Relaxed structures: Ga6P3As2Sb

Biaxial strain was applied to Ga6P3As2Sb in the (010) plane. Positive strain is tensile. Indices refer to the conventional cell of the ordered crystal (Cm). On the hexagonal axes of the simpler crystal in which As and Sb aren't told apart, (010) is of the type {11-20}. The atoms and the rest of the lattice relaxed, so that the only stress is the imposed one.

Ga6P3As2Sb (Cm), -1% biaxial strain in the (010) plane, relaxed in PBEsol (VASP):
{"group": "Cm", "cell": {"a": 13.066, "b": 4.0, "c": 11.131, "beta": 115.27}, "sites": [["As", "2a", 0.3344, 0.5, 0.2964], ["As", "2a", 0.4981, 0, 0.618], ["Ga", "2a", 0.0049, 0, 0.499], ["Ga", "2a", 0.1644, 0.5, 0.3365], ["Ga", "2a", 0.1692, 0.5, 0.8187], ["Ga", "2a", 0.3323, 0, 0.6663], ["Ga", "2a", 0.343, 0, 0.1786], ["Ga", "2a", 0.487, 0.5, 0.0039], ["P", "2a", 0.1677, 0, 0.4582], ["P", "2a", 0.3342, 0.5, 0.787], ["P", "2a", 0.4994, 0, 0.1293], ["Sb", "2a", 0.1654, 0, 0.9581]]}

Ga6P3As2Sb (Cm), +1% biaxial strain in the (010) plane, relaxed in PBEsol (VASP):
{"group": "Cm", "cell": {"a": 13.33, "b": 3.956, "c": 11.356, "beta": 115.27}, "sites": [["As", "2a", 0.3347, 0.5, 0.2975], ["As", "2a", 0.4985, 0, 0.6197], ["Ga", "2a", 0.0047, 0, 0.498], ["Ga", "2a", 0.1645, 0.5, 0.3356], ["Ga", "2a", 0.1692, 0.5, 0.8178], ["Ga", "2a", 0.3321, 0, 0.6654], ["Ga", "2a", 0.3429, 0, 0.1771], ["Ga", "2a", 0.4875, 0.5, 0.0028], ["P", "2a", 0.1674, 0, 0.4591], ["P", "2a", 0.3337, 0.5, 0.7879], ["P", "2a", 0.4992, 0, 0.13], ["Sb", "2a", 0.1657, 0, 0.9591]]}

Ga6P3As2Sb (Cm), +2% biaxial strain in the (010) plane, relaxed in PBEsol (VASP):
{"group": "Cm", "cell": {"a": 13.462, "b": 3.937, "c": 11.468, "beta": 115.27}, "sites": [["As", "2a", 0.3348, 0.5, 0.2979], ["As", "2a", 0.4987, 0, 0.6203], ["Ga", "2a", 0.0045, 0, 0.4975], ["Ga", "2a", 0.1645, 0.5, 0.3353], ["Ga", "2a", 0.1692, 0.5, 0.8172], ["Ga", "2a", 0.3319, 0, 0.6651], ["Ga", "2a", 0.343, 0, 0.1765], ["Ga", "2a", 0.4877, 0.5, 0.0025], ["P", "2a", 0.1672, 0, 0.4594], ["P", "2a", 0.3335, 0.5, 0.7883], ["P", "2a", 0.4991, 0, 0.1303], ["Sb", "2a", 0.1658, 0, 0.9597]]}

Ga6P3As2Sb (Cm), +2% biaxial strain in the (010) plane, other dimensions held, relaxed in PBEsol (VASP):
{"group": "Cm", "cell": {"a": 13.462, "b": 3.977, "c": 11.468, "beta": 115.27}, "sites": [["As", "2a", 0.3348, 0.5, 0.2975], ["As", "2a", 0.4987, 0, 0.6199], ["Ga", "2a", 0.0045, 0, 0.4978], ["Ga", "2a", 0.1645, 0.5, 0.3356], ["Ga", "2a", 0.1691, 0.5, 0.8176], ["Ga", "2a", 0.332, 0, 0.6653], ["Ga", "2a", 0.343, 0, 0.1769], ["Ga", "2a", 0.4877, 0.5, 0.0027], ["P", "2a", 0.1672, 0, 0.4591], ["P", "2a", 0.3334, 0.5, 0.7881], ["P", "2a", 0.499, 0, 0.1301], ["Sb", "2a", 0.1658, 0, 0.9592]]}
